Relaxed structures: CrIr3

In CrIr3, one Ir atom in 24 was replaced by Co, Ru or Pt. All runs used one cell of 32 atoms, in which the atoms and the lattice relaxed.

Co substituting for Ir in CrIr3 (Pm-3m), 1 in 24, spin-polarized, relaxed in PBEsol:
{"group": "P4/mmm", "cell": {"a": 7.542, "c": 7.513}, "sites": [["Co", "1a", 0, 0, 0], ["Cr", "4j", 0.2484, 0.2484, 0], ["Cr", "4k", 0.2502, 0.2502, 0.5], ["Ir", "1b", 0, 0, 0.5], ["Ir", "1c", 0.5, 0.5, 0], ["Ir", "1d", 0.5, 0.5, 0.5], ["Ir", "2e", 0, 0.5, 0.5], ["Ir", "2f", 0, 0.5, 0], ["Ir", "8s", 0, 0.2476, 0.2463], ["Ir", "8t", 0.2499, 0.5, 0.2501]]}

Ru substituting for Ir in CrIr3 (Pm-3m), 1 in 24, spin-polarized, relaxed in PBEsol:
{"group": "P4/mmm", "cell": {"a": 7.549, "c": 7.551}, "sites": [["Cr", "4j", 0.2489, 0.2489, 0], ["Cr", "4k", 0.2501, 0.2501, 0.5], ["Ir", "1b", 0, 0, 0.5], ["Ir", "1c", 0.5, 0.5, 0], ["Ir", "1d", 0.5, 0.5, 0.5], ["Ir", "2e", 0, 0.5, 0.5], ["Ir", "2f", 0, 0.5, 0], ["Ir", "8s", 0, 0.2495, 0.2492], ["Ir", "8t", 0.25, 0.5, 0.2501], ["Ru", "1a", 0, 0, 0]]}

Pt substituting for Ir in CrIr3 (Pm-3m), 1 in 24, spin-polarized, relaxed in PBEsol:
{"group": "P4/mmm", "cell": {"a": 7.563, "c": 7.555}, "sites": [["Cr", "4j", 0.2522, 0.2522, 0], ["Cr", "4k", 0.2497, 0.2497, 0.5], ["Ir", "1b", 0, 0, 0.5], ["Ir", "1c", 0.5, 0.5, 0], ["Ir", "1d", 0.5, 0.5, 0.5], ["Ir", "2e", 0, 0.5, 0.5], ["Ir", "2f", 0, 0.5, 0], ["Ir", "8s", 0, 0.2507, 0.2516], ["Ir", "8t", 0.2501, 0.5, 0.2499], ["Pt", "1a", 0, 0, 0]]}
